Relaxed structures: Y2O2Se

A uniaxial stress strained Y2O2Se along [11-20]. Positive strain is tensile. Indices refer to the conventional cell of the ordered crystal (P-3m1). The atoms and the rest of the lattice relaxed, so that the only stress is the imposed one.

Y2O2Se (P-3m1), relaxed in r2SCAN (VASP):
{"group": "P-3m1", "cell": {"a": 3.832, "c": 6.805}, "sites": [["O", "2d", "1/3", "2/3", 0.6255], ["Se", "1a", 0, 0, 0], ["Y", "2d", "1/3", "2/3", 0.2911]]}

Y2O2Se (P-3m1), -1% uniaxial strain along [11-20], relaxed in r2SCAN (VASP):
{"group": "C2/m", "cell": {"a": 6.66, "b": 3.794, "c": 6.822, "beta": 90.02}, "sites": [["O", "4i", 0.1655, 0.5, 0.6254], ["Se", "2a", 0, 0, 0], ["Y", "4i", 0.1667, 0.5, 0.2909]]}

Y2O2Se (P-3m1), -1% uniaxial strain along [11-20], relaxed in PBEsol (VASP):
{"group": "C2/m", "cell": {"a": 6.601, "b": 3.76, "c": 6.766, "beta": 90.0}, "sites": [["O", "4i", 0.1654, 0.5, 0.3741], ["Se", "2a", 0, 0, 0], ["Y", "4i", 0.1667, 0.5, 0.7094]]}

Y2O2Se (P-3m1), -2% uniaxial strain along [11-20], relaxed in r2SCAN (VASP):
{"group": "C2/m", "cell": {"a": 6.682, "b": 3.756, "c": 6.838, "beta": 90.03}, "sites": [["O", "4i", 0.1643, 0.5, 0.6253], ["Se", "2a", 0, 0, 0], ["Y", "4i", 0.1667, 0.5, 0.2908]]}

Y2O2Se (P-3m1), -2% uniaxial strain along [11-20], relaxed in PBEsol (VASP):
{"group": "C2/m", "cell": {"a": 6.624, "b": 3.722, "c": 6.782, "beta": 90.01}, "sites": [["O", "4i", 0.1641, 0.5, 0.3742], ["Se", "2a", 0, 0, 0], ["Y", "4i", 0.1667, 0.5, 0.7095]]}

Y2O2Se (P-3m1), -3% uniaxial strain along [11-20], relaxed in r2SCAN (VASP):
{"group": "C2/m", "cell": {"a": 6.704, "b": 3.717, "c": 6.856, "beta": 90.05}, "sites": [["O", "4i", 0.1631, 0.5, 0.6251], ["Se", "2a", 0, 0, 0], ["Y", "4i", 0.1667, 0.5, 0.2907]]}

Y2O2Se (P-3m1), -3% uniaxial strain along [11-20], relaxed in PBEsol (VASP):
{"group": "C2/m", "cell": {"a": 6.647, "b": 3.684, "c": 6.8, "beta": 90.01}, "sites": [["O", "4i", 0.1629, 0.5, 0.3745], ["Se", "2a", 0, 0, 0], ["Y", "4i", 0.1667, 0.5, 0.7096]]}

Y2O2Se (P-3m1), -3% uniaxial strain along [11-20], other dimensions held, relaxed in r2SCAN (VASP):
{"group": "C2/m", "cell": {"a": 6.638, "b": 3.717, "c": 6.805, "beta": 90.0}, "sites": [["O", "4i", 0.1638, 0.5, 0.3744], ["Se", "2a", 0, 0, 0], ["Y", "4i", 0.1667, 0.5, 0.7101]]}

Y2O2Se (P-3m1), -3% uniaxial strain along [11-20], other dimensions held, relaxed in PBEsol (VASP):
{"group": "C2/m", "cell": {"a": 6.579, "b": 3.684, "c": 6.749, "beta": 90.0}, "sites": [["O", "4i", 0.1636, 0.5, 0.374], ["Se", "2a", 0, 0, 0], ["Y", "4i", 0.1667, 0.5, 0.7104]]}
